Relaxed structures: NiCu2

Films of NiCu2 were cut with (001), (010) or (110) faces. Each has the bulk's composition, and bare surfaces. Indices refer to the conventional cell of the ordered crystal (Immm). On the cubic axes of the simpler crystal in which Ni and Cu aren't told apart, (001) is of the type {110}, (010) is of the type {100} and (110) is of the type {111}. The in-plane lattice was held at the bulk's, and all atoms relaxed.

NiCu2 (Immm), relaxed in WC (SIESTA):
{"group": "Immm", "cell": {"a": 2.484, "b": 3.53, "c": 7.48}, "sites": [["Cu", "4i", 0, 0, 0.3345], ["Ni", "2a", 0, 0, 0]]}

The (001) surface of NiCu2 (Immm), 11.2 Å film, relaxed in PBEsol (GPAW):
9
Lattice="3.5403 0 0 0 2.4924 0 0 0 22.9573" pbc="T T F"
Cu 0 0 6.544
Ni 1.77 1.246 7.695
Cu 0 0 8.979
Cu 1.77 1.246 10.236
Ni 0 0 11.479
Cu 1.77 1.246 12.721
Cu 0 0 13.978
Ni 1.77 1.246 15.262
Cu 0 0 16.413

The (001) surface of NiCu2 (Immm), 11.2 Å film, relaxed in WC (SIESTA):
9
Lattice="3.5296 0 0 0 2.4843 0 0 0 22.9573" pbc="T T F"
Cu 0 0 6.553
Ni 1.765 1.242 7.715
Cu 0 0 8.988
Cu 1.765 1.242 10.241
Ni 0 0 11.479
Cu 1.765 1.242 12.716
Cu 0 0 13.97
Ni 1.765 1.242 15.242
Cu 0 0 16.405

The (010) surface of NiCu2 (Immm), 8.8 Å film, relaxed in PBEsol (GPAW):
15
Lattice="7.4971 0 0 0 2.4924 0 0 0 20.0634" pbc="T T F"
Cu 1.264 1.246 6.512
Cu 6.233 1.246 6.512
Ni 3.749 1.246 6.552
Ni 0 0 8.224
Cu 2.506 0 8.265
Cu 4.991 0 8.265
Cu 1.23 1.246 10.032
Ni 3.749 1.246 10.032
Cu 6.267 1.246 10.032
Ni 0 0 11.84
Cu 2.506 0 11.799
Cu 4.991 0 11.799
Ni 3.749 1.246 13.512
Cu 1.264 1.246 13.551
Cu 6.233 1.246 13.551

The (010) surface of NiCu2 (Immm), 8.8 Å film, relaxed in WC (SIESTA):
15
Lattice="7.4809 0 0 0 2.4843 0 0 0 20.0634" pbc="T T F"
Cu 1.266 1.242 6.514
Cu 6.215 1.242 6.514
Ni 3.74 1.242 6.56
Ni 0 0 8.227
Cu 2.499 0 8.273
Cu 4.982 0 8.273
Cu 1.228 1.242 10.032
Ni 3.74 1.242 10.032
Cu 6.253 1.242 10.032
Ni 0 0 11.836
Cu 2.499 0 11.79
Cu 4.982 0 11.79
Cu 1.266 1.242 13.549
Ni 3.74 1.242 13.503
Cu 6.215 1.242 13.549

The (110) surface of NiCu2 (Immm), 10.2 Å film, relaxed in PBEsol (GPAW):
15
Lattice="4.3287 0.0001 0 -2.1635 3.7493 0 0 0 21.1364" pbc="T T F"
Cu 1.443 0.007 6.477
Cu -0.716 1.253 6.477
Ni 1.436 2.487 6.552
Cu 2.902 0.017 8.534
Ni 0.73 1.265 8.518
Cu -1.435 2.522 8.534
Ni 0.01 0.018 10.568
Cu 2.164 1.274 10.568
Cu 0.022 2.512 10.568
Cu 1.448 0.019 12.603
Cu -0.707 1.264 12.603
Ni 1.456 2.521 12.619
Ni 0.75 1.299 14.584
Cu 2.907 0.03 14.66
Cu -1.427 2.532 14.66

The (110) surface of NiCu2 (Immm), 10.2 Å film, relaxed in WC (SIESTA):
15
Lattice="4.3184 -0.0017 0 -2.1599 3.7394 0 0 0 21.1364" pbc="T T F"
Cu 1.44 0.005 6.497
Cu -0.715 1.249 6.497
Ni 1.432 2.479 6.566
Cu 2.894 0.016 8.544
Ni 0.728 1.261 8.527
Cu -1.433 2.515 8.544
Ni 0.01 0.018 10.568
Cu 2.159 1.269 10.568
Cu 0.02 2.504 10.568
Cu 1.445 0.019 12.593
Cu -0.706 1.261 12.593
Ni 1.451 2.513 12.609
Cu 2.9 0.03 14.64
Ni 0.748 1.295 14.571
Cu -1.424 2.526 14.64
